Relaxed structures: Ga3As2Sb

The amount of C in Ga3As2Sb was varied, by putting it in place of one As atom (site 2 of 2) in cells of 54, 24 and 12 atoms. In each cell the atoms and the lattice relaxed.

Ga3As2Sb (P3m1), relaxed in PBE+D3(BJ) (Quantum ESPRESSO):
{"group": "P3m1", "cell": {"a": 4.125, "c": 10.11}, "sites": [["As", "1b", "1/3", "2/3", 0.7564], ["As", "1c", "2/3", "1/3", 0.0767], ["Ga", "1a", 0, 0, 0.6795], ["Ga", "1b", "1/3", "2/3", 0.0005], ["Ga", "1c", "2/3", "1/3", 0.3193], ["Sb", "1a", 0, 0, 0.4177]]}

Ga3As2Sb (P3m1), relaxed in r2SCAN+D3(BJ) (VASP):
{"group": "P3m1", "cell": {"a": 4.103, "c": 10.056}, "sites": [["As", "1b", "1/3", "2/3", 0.7566], ["As", "1c", "2/3", "1/3", 0.0767], ["Ga", "1a", 0, 0, 0.6798], ["Ga", "1b", "1/3", "2/3", 0.0003], ["Ga", "1c", "2/3", "1/3", 0.3191], ["Sb", "1a", 0, 0, 0.4175]]}

C substituting for As (site 2 of 2) in Ga3As2Sb (P3m1), 5.56% C, relaxed in r2SCAN (our DFT code):
{"group": "R3m", "cell": {"a": 12.223, "c": 30.248}, "sites": [["As", "3a", 0, 0, 0.5813], ["As", "3a", 0, 0, 0.9142], ["As", "9b", 0.1097, 0.2194, 0.1431], ["As", "9b", 0.1103, 0.5552, 0.475], ["As", "9b", 0.1105, 0.5552, 0.1416], ["As", "18c", 0.0012, 0.3276, 0.2474], ["C", "3a", 0, 0, 0.2471], ["Ga", "3a", 0, 0, 0.3145], ["Ga", "3a", 0, 0, 0.6616], ["Ga", "3a", 0, 0, 0.9944], ["Ga", "9b", 0.0933, 0.1866, 0.2255], ["Ga", "9b", 0.1099, 0.555, 0.5563], ["Ga", "9b", 0.11, 0.555, 0.2227], ["Ga", "9b", 0.2206, 0.1103, 0.1156], ["Ga", "9b", 0.2213, 0.1106, 0.7824], ["Ga", "9b", 0.222, 0.4439, 0.116], ["Ga", "18c", 0.0022, 0.3337, 0.9943], ["Sb", "9b", 0.2139, 0.107, 0.3605], ["Sb", "9b", 0.2217, 0.4434, 0.3617], ["Sb", "9b", 0.2221, 0.4443, 0.6951]]}

C substituting for As (site 2 of 2) in Ga3As2Sb (P3m1), 5.56% C, relaxed in PBEsol (our DFT code):
{"group": "R3m", "cell": {"a": 12.193, "c": 30.243}, "sites": [["As", "3a", 0, 0, 0.4192], ["As", "3a", 0, 0, 0.7521], ["As", "9b", 0.2196, 0.1098, 0.1901], ["As", "9b", 0.2218, 0.4436, 0.1917], ["As", "9b", 0.2219, 0.4438, 0.525], ["As", "18c", 0.0077, 0.3394, 0.7528], ["C", "3a", 0, 0, 0.0866], ["Ga", "3a", 0, 0, 0.0197], ["Ga", "3a", 0, 0, 0.3391], ["Ga", "3a", 0, 0, 0.6719], ["Ga", "9b", 0.1102, 0.2205, 0.2176], ["Ga", "9b", 0.1106, 0.5553, 0.5505], ["Ga", "9b", 0.1106, 0.2213, 0.5508], ["Ga", "9b", 0.1861, 0.0931, 0.1079], ["Ga", "9b", 0.2215, 0.4431, 0.1103], ["Ga", "9b", 0.2215, 0.4431, 0.4439], ["Ga", "18c", 0.0005, 0.3359, 0.6726], ["Sb", "9b", 0.1062, 0.2123, 0.9726], ["Sb", "9b", 0.1096, 0.5548, 0.3047], ["Sb", "9b", 0.1109, 0.5555, 0.9714]]}

C substituting for As (site 2 of 2) in Ga3As2Sb (P3m1), 12.5% C, relaxed in r2SCAN (our DFT code):
{"group": "P3m1", "cell": {"a": 8.051, "c": 10.031}, "sites": [["As", "1b", "1/3", "2/3", 0.7547], ["As", "3d", 0.3273, 0.1636, 0.7657], ["As", "3d", 0.5026, 0.0052, 0.0739], ["C", "1a", 0, 0, 0.0748], ["Ga", "1a", 0, 0, 0.2737], ["Ga", "1b", "1/3", "2/3", 0.0043], ["Ga", "1c", "2/3", "1/3", 0.6955], ["Ga", "3d", 0.0013, 0.5007, 0.3136], ["Ga", "3d", 0.1648, 0.3297, 0.678], ["Ga", "3d", 0.2844, 0.1422, 0.0111], ["Sb", "1c", "2/3", "1/3", 0.4282], ["Sb", "3d", 0.16, 0.3201, 0.414]]}

C substituting for As (site 2 of 2) in Ga3As2Sb (P3m1), 12.5% C, relaxed in PBEsol (our DFT code):
{"group": "P3m1", "cell": {"a": 8.028, "c": 10.025}, "sites": [["As", "1b", "1/3", "2/3", 0.7548], ["As", "3d", 0.3274, 0.1637, 0.7665], ["As", "3d", 0.5032, 0.0065, 0.0729], ["C", "1a", 0, 0, 0.0742], ["Ga", "1a", 0, 0, 0.2722], ["Ga", "1b", "1/3", "2/3", 0.0044], ["Ga", "1c", "2/3", "1/3", 0.6957], ["Ga", "3d", 0.0018, 0.5009, 0.3127], ["Ga", "3d", 0.1647, 0.3295, 0.6782], ["Ga", "3d", 0.2836, 0.1418, 0.0116], ["Sb", "1c", "2/3", "1/3", 0.4289], ["Sb", "3d", 0.1592, 0.3183, 0.4146]]}

C substituting for As (site 2 of 2) in Ga3As2Sb (P3m1), 25% C, relaxed in r2SCAN (our DFT code):
12
Lattice="3.9462 0 0 -1.9731 3.4175 0 0 0 20.1821" pbc="T T T"
Ga 0 0 0.363
C 0 2.278 0.771
Ga 0 2.278 2.698
Sb 1.973 1.139 4.058
Ga 1.973 1.139 6.69
As 0 0 7.555
Ga 0 0 9.998
As 0 2.278 10.858
Ga 0 2.278 13.278
Sb 1.973 1.139 14.487
Ga 1.973 1.139 17.203
As 0 0 17.998

C substituting for As (site 2 of 2) in Ga3As2Sb (P3m1), 25% C, relaxed in PBEsol (our DFT code):
12
Lattice="3.926 0 0 -1.963 3.4 0 0 0 20.18" pbc="T T T"
Ga 0 0 0.371
C 0 2.267 0.753
Ga 0 2.267 2.68
Sb 1.963 1.133 4.059
Ga 1.963 1.133 6.683
As 0 0 7.554
Ga 0 0 9.994
As 0 2.267 10.86
Ga 0 2.267 13.279
Sb 1.963 1.133 14.502
Ga 1.963 1.133 17.201
As 0 0 18.01

C substituting for As (site 2 of 2) in Ga3As2Sb (P3m1), 25% C, relaxed in PBE+D3(BJ) (Quantum ESPRESSO):
12
Lattice="3.9445 0 0 -1.9722 3.416 0 0 0 20.2416" pbc="T T T"
Ga 0 0 0.368
C 0 2.277 0.758
Ga 0 2.277 2.694
Sb 1.972 1.139 4.077
Ga 1.972 1.139 6.705
As 0 0 7.579
Ga 0 0 10.026
As 0 2.277 10.895
Ga 0 2.277 13.321
Sb 1.972 1.139 14.545
Ga 1.972 1.139 17.243
As 0 0 18.059

C substituting for As (site 2 of 2) in Ga3As2Sb (P3m1), 25% C, relaxed in r2SCAN+D3(BJ) (VASP):
12
Lattice="3.9287 0 0 -1.9644 3.4024 0 0 0 20.0964" pbc="T T T"
Ga 0 0 0.354
C 0 2.268 0.756
Ga 0 2.268 2.682
Sb 1.964 1.134 4.042
Ga 1.964 1.134 6.662
As 0 0 7.526
Ga 0 0 9.96
As 0 2.268 10.817
Ga 0 2.268 13.228
Sb 1.964 1.134 14.433
Ga 1.964 1.134 17.126
As 0 0 17.92
